Relaxed structures: Sn2GeTe4

One point defect at a time was put into Sn2GeTe4: Ge vacancy; Te vacancy (5-fold site); Kr interstitial. The perfect cell has 35 atoms. Its lattice was held, and the atoms relaxed.

Sn2GeTe4 (P-1), relaxed in r2SCAN:
{"group": "P-1", "cell": {"a": 4.187, "b": 7.385, "c": 8.278, "alpha": 115.93, "beta": 104.65, "gamma": 90.0}, "sites": [["Ge", "1a", 0, 0, 0], ["Sn", "2i", 0.2576, 0.2754, 0.5143], ["Te", "2i", 0.1177, 0.4469, 0.2349], ["Te", "2i", 0.3775, 0.0381, 0.7559]]}

Sn2GeTe4 (P-1), relaxed in PBEsol:
{"group": "P-1", "cell": {"a": 4.116, "b": 7.254, "c": 8.195, "alpha": 116.06, "beta": 104.55, "gamma": 90.0}, "sites": [["Ge", "1a", 0, 0, 0], ["Sn", "2i", 0.2548, 0.2721, 0.5077], ["Te", "2i", 0.1149, 0.4488, 0.2302], ["Te", "2i", 0.38, 0.0478, 0.7614]]}

A neutral Ge vacancy in Sn2GeTe4 (P-1), 35-atom cell, relaxed in r2SCAN:
{"group": "P-1", "cell": {"a": 10.177, "b": 10.23, "c": 11.165, "alpha": 77.47, "beta": 76.85, "gamma": 88.88}, "sites": [["Ge", "2i", 0.2034, 0.1983, 0.197], ["Ge", "2i", 0.4045, 0.3956, 0.3951], ["Sn", "2i", 0.0525, 0.5411, 0.8062], ["Sn", "2i", 0.1463, 0.6599, 0.3841], ["Sn", "2i", 0.2292, 0.7481, 0.0096], ["Sn", "2i", 0.3453, 0.8645, 0.5882], ["Sn", "2i", 0.4506, 0.9328, 0.2011], ["Te", "2i", 0.0222, 0.2583, 0.7965], ["Te", "2i", 0.0836, 0.8433, 0.798], ["Te", "2i", 0.111, 0.3567, 0.3974], ["Te", "2i", 0.1856, 0.9486, 0.3925], ["Te", "2i", 0.209, 0.4532, 0.0045], ["Te", "2i", 0.2891, 0.0438, 0.0038], ["Te", "2i", 0.3157, 0.56, 0.5952], ["Te", "2i", 0.3877, 0.1502, 0.5984], ["Te", "2i", 0.4076, 0.648, 0.1973], ["Te", "2i", 0.4893, 0.2389, 0.2055]]}

A neutral Ge vacancy in Sn2GeTe4 (P-1), 35-atom cell, relaxed in PBEsol:
{"group": "P-1", "cell": {"a": 10.052, "b": 10.071, "c": 10.972, "alpha": 77.28, "beta": 77.05, "gamma": 89.25}, "sites": [["Ge", "2i", 0.2056, 0.2025, 0.1966], ["Ge", "2i", 0.4033, 0.3995, 0.3943], ["Sn", "2i", 0.0491, 0.5422, 0.8063], ["Sn", "2i", 0.1488, 0.6598, 0.3831], ["Sn", "2i", 0.2242, 0.7543, 0.0083], ["Sn", "2i", 0.348, 0.862, 0.5883], ["Sn", "2i", 0.448, 0.9364, 0.2005], ["Te", "2i", 0.0275, 0.2545, 0.7954], ["Te", "2i", 0.0816, 0.851, 0.7939], ["Te", "2i", 0.1125, 0.351, 0.4012], ["Te", "2i", 0.182, 0.9521, 0.3948], ["Te", "2i", 0.2149, 0.4553, 0.0018], ["Te", "2i", 0.2864, 0.05, 0.9988], ["Te", "2i", 0.3157, 0.554, 0.5977], ["Te", "2i", 0.3851, 0.1518, 0.6004], ["Te", "2i", 0.4098, 0.6471, 0.1921], ["Te", "2i", 0.4914, 0.2447, 0.1995]]}

A neutral Te vacancy (5-fold site) in Sn2GeTe4 (P-1), 35-atom cell, relaxed in r2SCAN:
34
Lattice="8.0087 6.2802 0.0108 -4.6622 6.2802 -6.5939 -3.3465 8.3736 6.5831" pbc="T T T"
Sn -1.451 6.33 -4.75
Sn -1.465 10.42 -4.799
Te 3.84 12.612 -3.662
Te -4.218 10.473 -3.578
Te -0.367 12.513 -2.991
Te -0.367 4.184 -2.908
Te -0.384 8.394 -2.942
Sn 4.817 10.471 -1.834
Sn -3.211 12.522 -1.799
Sn -3.192 8.408 -1.724
Te 2.02 2.119 -0.295
Te 2.026 10.476 -0.274
Te -6.07 12.498 -0.295
Te 2.102 14.674 -0.287
Te 2.087 6.243 -0.236
Ge 0.014 4.177 -0.108
Ge 0.062 12.353 -0.119
Ge 0.039 16.874 -0.103
Ge 7.967 6.326 0.025
Ge -0.038 8.304 0.104
Te -2.109 18.884 0.243
Te -2.048 6.291 0.264
Te 5.921 8.414 0.292
Te -2.023 10.374 0.315
Sn -4.842 10.437 1.805
Sn 3.197 12.592 1.79
Sn 3.195 8.348 1.882
Te 0.364 8.353 2.906
Te 0.403 12.598 2.978
Te 0.381 16.756 2.964
Te 4.295 10.475 3.611
Te -3.742 8.372 3.675
Sn 1.412 10.551 4.733
Sn 1.466 14.69 4.814

A neutral Te vacancy (5-fold site) in Sn2GeTe4 (P-1), 35-atom cell, relaxed in PBEsol:
34
Lattice="7.9322 6.1745 0.0188 -4.6243 6.1745 -6.4745 -3.3078 8.2326 6.4557" pbc="T T T"
Te 1.235 10.337 -6.178
Sn -1.507 6.192 -4.702
Sn -1.477 10.253 -4.719
Te 3.643 8.259 -3.562
Te 3.726 12.387 -3.582
Te -4.22 10.32 -3.507
Te -0.331 4.116 -2.858
Te -0.341 8.228 -2.901
Te -0.324 12.319 -2.94
Sn 4.805 10.302 -1.759
Sn -3.134 8.25 -1.702
Sn -3.112 12.337 -1.724
Te -5.999 12.3 -0.354
Te 2.007 2.07 -0.331
Te 2.062 6.152 -0.294
Te 1.984 10.303 -0.319
Te 2.057 14.426 -0.319
Ge 0.037 12.214 -0.057
Ge 0.022 16.568 -0.071
Ge -0.002 4.111 -0.024
Ge 7.893 6.216 0.015
Ge -0.015 8.171 0.047
Te -2.027 6.174 0.315
Te 5.87 8.273 0.351
Te -2.01 10.207 0.352
Sn -4.809 10.278 1.745
Sn 3.111 8.213 1.814
Sn 3.133 12.367 1.75
Te 0.315 8.208 2.862
Te 0.367 12.348 2.949
Te 4.315 10.289 3.529
Te -3.642 8.231 3.571
Sn 1.472 10.321 4.689
Sn 1.495 14.45 4.715

A neutral Kr interstitial in Sn2GeTe4 (P-1), 35-atom cell, relaxed in r2SCAN:
36
Lattice="8.0087 6.2802 0.0108 -4.6622 6.2802 -6.5939 -3.3465 8.3736 6.5831" pbc="T T T"
Sn -1.202 10.409 -4.764
Sn -1.402 6.327 -4.718
Te 3.59 12.138 -3.858
Te -4.042 10.579 -3.691
Te 0.318 8.402 -3.272
Sn 1.976 14.578 -3.19
Te -0.378 12.576 -2.889
Te -0.319 4.286 -2.837
Kr -2.88 8.096 -1.761
Sn -3.173 12.612 -1.637
Sn 4.979 10.59 -1.542
Ge 0.123 8.472 -0.477
Te 2.136 6.36 -0.294
Te 2.153 2.101 -0.222
Te 2.068 10.481 -0.23
Te -5.862 12.571 -0.248
Te 2.041 14.713 -0.107
Ge 0.06 16.653 0.138
Te -2.018 18.894 0.098
Ge 0.079 4.297 0.246
Te 5.997 8.345 0.297
Ge -0.034 12.552 0.258
Te -2.052 14.673 0.341
Te -1.964 10.622 0.435
Te -1.962 6.027 0.664
Sn 3.064 8.348 1.791
Sn -4.662 10.652 1.872
Sn 3.283 12.535 1.916
Te 0.405 8.347 3.03
Te 0.392 12.564 3.049
Te 0.536 16.835 2.951
Te -3.66 8.443 3.6
Te 4.246 10.416 3.747
Sn 1.521 14.689 4.731
Sn 1.406 10.381 4.848
Ge -3.254 8.344 6.52

A neutral Kr interstitial in Sn2GeTe4 (P-1), 35-atom cell, relaxed in PBEsol:
36
Lattice="7.9322 6.1745 0.0188 -4.6243 6.1745 -6.4745 -3.3078 8.2326 6.4557" pbc="T T T"
Sn -1.34 10.219 -4.656
Sn -1.443 6.24 -4.609
Te -4.26 10.715 -3.683
Te 3.496 11.906 -3.749
Te 3.789 8.322 -3.499
Sn 1.98 14.433 -3.158
Te 0.335 8.233 -3.142
Te -0.249 4.2 -2.799
Te -0.279 12.313 -2.823
Kr -2.889 8.196 -1.868
Sn 4.91 10.438 -1.555
Sn -2.995 12.342 -1.499
Te 2.075 2.04 -0.26
Te 2.167 6.155 -0.309
Ge 0.024 8.213 -0.312
Te 2.07 10.27 -0.265
Te -5.801 12.376 -0.267
Te 2.034 14.488 -0.096
Ge 0.065 4.132 0.066
Ge 0.05 16.479 0.129
Ge 0.051 12.367 0.174
Te -2.051 18.548 0.214
Te 5.936 8.218 0.29
Te -2.01 14.423 0.43
Te -1.905 6.043 0.559
Te -1.839 10.371 0.601
Sn 3.053 8.18 1.766
Sn -4.648 10.428 1.829
Sn 3.224 12.303 1.799
Te 0.389 8.104 2.991
Te 0.375 12.323 2.972
Te -3.541 8.258 3.522
Te 4.261 10.263 3.677
Sn 1.563 14.38 4.629
Sn 1.44 10.182 4.772
Ge -3.229 8.194 6.379
